Relaxed structures: Au2GaAl3

In Au2GaAl3 at 3 GPa, every Au atom was replaced by Ni, Zn or Ag. Each began in the structure of Au2GaAl3, and the atoms and the lattice relaxed at 3 GPa within its symmetry.

Ni2GaAl3 (Pmmm), at 3 GPa, relaxed in PBE (VASP):
{"group": "Pmmm", "cell": {"a": 2.681, "b": 4.091, "c": 8.18}, "sites": [["Al", "1f", 0.5, 0.5, 0], ["Al", "2s", 0.5, 0, 0.2492], ["Ga", "1h", 0.5, 0.5, 0.5], ["Ni", "1a", 0, 0, 0], ["Ni", "1c", 0, 0, 0.5]]}

Zn2GaAl3 (Pmmm), at 3 GPa, relaxed in PBE (VASP):
{"group": "Pmmm", "cell": {"a": 3.39, "b": 3.979, "c": 7.985}, "sites": [["Al", "1f", 0.5, 0.5, 0], ["Al", "2s", 0.5, 0, 0.2497], ["Ga", "1h", 0.5, 0.5, 0.5], ["Zn", "1a", 0, 0, 0], ["Zn", "1c", 0, 0, 0.5]]}

Ag2GaAl3 (Pmmm), at 3 GPa, relaxed in PBE (VASP):
{"group": "Pmmm", "cell": {"a": 3.367, "b": 4.183, "c": 8.086}, "sites": [["Ag", "1a", 0, 0, 0], ["Ag", "1c", 0, 0, 0.5], ["Al", "1f", 0.5, 0.5, 0], ["Al", "2r", 0, 0.5, 0.253], ["Ga", "1h", 0.5, 0.5, 0.5]]}
